Relaxed structures: Hf6P3Se4S2

In Hf6P3Se4S2, every Hf atom was replaced by Ti, Zr or Sn. Each began in the structure of Hf6P3Se4S2, and the atoms and the lattice relaxed within its symmetry.

Hf6P3Se4S2 (C2/m), relaxed in BEEF-vdW (VASP):
{"group": "C2/m", "cell": {"a": 6.403, "b": 11.091, "c": 9.814, "beta": 102.17}, "sites": [["Hf", "4i", 0.1121, 0.5, 0.8422], ["Hf", "8j", 0.1173, 0.1649, 0.8418], ["P", "2a", 0, 0, 0], ["P", "4g", 0, 0.3321, 0], ["S", "4i", 0.2341, 0, 0.6926], ["Se", "8j", 0.2277, 0.3336, 0.6733]]}

Ti6P3Se4S2 (C2/m), relaxed in rev-vdW-DF2 (VASP):
{"group": "C2/m", "cell": {"a": 6.03, "b": 10.447, "c": 8.993, "beta": 102.65}, "sites": [["P", "2a", 0, 0, 0], ["P", "4g", 0, 0.3314, 0], ["S", "4i", 0.2281, 0, 0.6759], ["Se", "8j", 0.2216, 0.3339, 0.658], ["Ti", "4i", 0.1086, 0.5, 0.8377], ["Ti", "8j", 0.1161, 0.1641, 0.8367]]}

Ti6P3Se4S2 (C2/m), relaxed in BEEF-vdW (VASP):
{"group": "C2/m", "cell": {"a": 6.072, "b": 10.517, "c": 9.443, "beta": 102.19}, "sites": [["P", "2a", 0, 0, 0], ["P", "4g", 0, 0.3316, 0], ["S", "4i", 0.2328, 0, 0.6924], ["Se", "8j", 0.226, 0.3337, 0.6735], ["Ti", "4i", 0.1108, 0.5, 0.8449], ["Ti", "8j", 0.1181, 0.1642, 0.8444]]}

Zr6P3Se4S2 (C2/m), relaxed in rev-vdW-DF2 (VASP):
{"group": "C2/m", "cell": {"a": 6.414, "b": 11.112, "c": 9.367, "beta": 102.89}, "sites": [["P", "2a", 0, 0, 0], ["P", "4g", 0, 0.3321, 0], ["S", "4i", 0.2267, 0, 0.6719], ["Se", "8j", 0.2203, 0.3338, 0.6531], ["Zr", "4i", 0.1086, 0.5, 0.8326], ["Zr", "8j", 0.1137, 0.1649, 0.8318]]}

Zr6P3Se4S2 (C2/m), relaxed in BEEF-vdW (VASP):
{"group": "C2/m", "cell": {"a": 6.463, "b": 11.195, "c": 9.84, "beta": 102.41}, "sites": [["P", "2a", 0, 0, 0], ["P", "4g", 0, 0.3322, 0], ["S", "4i", 0.2318, 0, 0.6894], ["Se", "8j", 0.2253, 0.3336, 0.67], ["Zr", "4i", 0.111, 0.5, 0.8405], ["Zr", "8j", 0.1161, 0.165, 0.8402]]}

Sn6P3Se4S2 (C2/m), relaxed in rev-vdW-DF2 (VASP):
{"group": "C2/m", "cell": {"a": 6.726, "b": 11.653, "c": 9.396, "beta": 103.59}, "sites": [["P", "2a", 0, 0, 0], ["P", "4g", 0, 0.333, 0], ["S", "4i", 0.2235, 0, 0.6671], ["Se", "8j", 0.2185, 0.334, 0.6494], ["Sn", "4i", 0.1041, 0.5, 0.8224], ["Sn", "8j", 0.1101, 0.1646, 0.821]]}

Sn6P3Se4S2 (C2/m), relaxed in BEEF-vdW (VASP):
{"group": "C2/m", "cell": {"a": 6.78, "b": 11.747, "c": 10.016, "beta": 102.59}, "sites": [["P", "2a", 0, 0, 0], ["P", "4g", 0, 0.3331, 0], ["S", "4i", 0.2329, 0, 0.6885], ["Se", "8j", 0.2274, 0.3337, 0.671], ["Sn", "4i", 0.1086, 0.5, 0.8329], ["Sn", "8j", 0.1146, 0.1646, 0.8315]]}

Ti6P3Se4S2 (C2/m), held on the lattice of Hf6P3Se4S2, relaxed in r2SCAN+D3(BJ) (VASP):
{"group": "C2/m", "cell": {"a": 6.351, "b": 11.003, "c": 9.36, "beta": 102.75}, "sites": [["P", "2a", 0, 0, 0], ["P", "4g", 0, 0.3315, 0], ["S", "4i", 0.2365, 0, 0.7012], ["Se", "8j", 0.2301, 0.3336, 0.6836], ["Ti", "4i", 0.1095, 0.5, 0.8446], ["Ti", "8j", 0.1198, 0.1634, 0.8462]]}

Ti6P3Se4S2 (C2/m), held on the lattice of Hf6P3Se4S2, relaxed in rev-vdW-DF2 (VASP):
{"group": "C2/m", "cell": {"a": 6.355, "b": 11.011, "c": 9.342, "beta": 102.77}, "sites": [["P", "2a", 0, 0, 0], ["P", "4g", 0, 0.3313, 0], ["S", "4i", 0.2362, 0, 0.6997], ["Se", "8j", 0.2295, 0.3335, 0.6815], ["Ti", "4i", 0.1096, 0.5, 0.8458], ["Ti", "8j", 0.1204, 0.1632, 0.847]]}

Ti6P3Se4S2 (C2/m), held on the lattice of Hf6P3Se4S2, relaxed in BEEF-vdW (VASP):
{"group": "C2/m", "cell": {"a": 6.403, "b": 11.091, "c": 9.816, "beta": 102.25}, "sites": [["P", "2a", 0, 0, 0], ["P", "4g", 0, 0.3313, 0], ["S", "4i", 0.2411, 0, 0.7158], ["Se", "8j", 0.2348, 0.3336, 0.6978], ["Ti", "4i", 0.1113, 0.5, 0.8529], ["Ti", "8j", 0.1231, 0.1631, 0.8552]]}
